Relaxed structures: In2GaAl2P5

In In2GaAl2P5, every P atom was replaced by N, As or Sb. Each began in the structure of In2GaAl2P5, and the atoms and the lattice relaxed within its symmetry.

In2GaAl2N5 (R3m), relaxed in PBEsol:
{"group": "R3m", "cell": {"a": 3.276, "c": 40.637}, "sites": [["Al", "3a", 0, 0, 0.2025], ["Al", "3a", 0, 0, 0.5968], ["Ga", "3a", 0, 0, 0.3998], ["In", "3a", 0, 0, 0.8015], ["In", "3a", 0, 0, 0.9975], ["N", "3a", 0, 0, 0.1567], ["N", "3a", 0, 0, 0.3526], ["N", "3a", 0, 0, 0.5503], ["N", "3a", 0, 0, 0.7483], ["N", "3a", 0, 0, 0.944]]}

In2GaAl2As5 (R3m), relaxed in PBEsol:
{"group": "R3m", "cell": {"a": 4.126, "c": 50.618}, "sites": [["Al", "3a", 0, 0, 0.2016], ["Al", "3a", 0, 0, 0.5986], ["As", "3a", 0, 0, 0.1533], ["As", "3a", 0, 0, 0.3518], ["As", "3a", 0, 0, 0.55], ["As", "3a", 0, 0, 0.7485], ["As", "3a", 0, 0, 0.9469], ["Ga", "3a", 0, 0, 0.4], ["In", "3a", 0, 0, 0.8004], ["In", "3a", 0, 0, 0.9989]]}

In2GaAl2Sb5 (R3m), relaxed in PBEsol:
{"group": "R3m", "cell": {"a": 4.451, "c": 54.496}, "sites": [["Al", "3a", 0, 0, 0.2013], ["Al", "3a", 0, 0, 0.599], ["Ga", "3a", 0, 0, 0.4002], ["In", "3a", 0, 0, 0.8001], ["In", "3a", 0, 0, 0.9993], ["Sb", "3a", 0, 0, 0.1526], ["Sb", "3a", 0, 0, 0.3516], ["Sb", "3a", 0, 0, 0.5499], ["Sb", "3a", 0, 0, 0.7485], ["Sb", "3a", 0, 0, 0.9476]]}

In2GaAl2As5 (R3m), held on the lattice of In2GaAl2P5, relaxed in PBEsol:
{"group": "R3m", "cell": {"a": 3.976, "c": 48.822}, "sites": [["Al", "3a", 0, 0, 0.2019], ["Al", "3a", 0, 0, 0.5987], ["As", "3a", 0, 0, 0.1536], ["As", "3a", 0, 0, 0.352], ["As", "3a", 0, 0, 0.55], ["As", "3a", 0, 0, 0.7482], ["As", "3a", 0, 0, 0.9466], ["Ga", "3a", 0, 0, 0.4003], ["In", "3a", 0, 0, 0.8001], ["In", "3a", 0, 0, 0.9985]]}
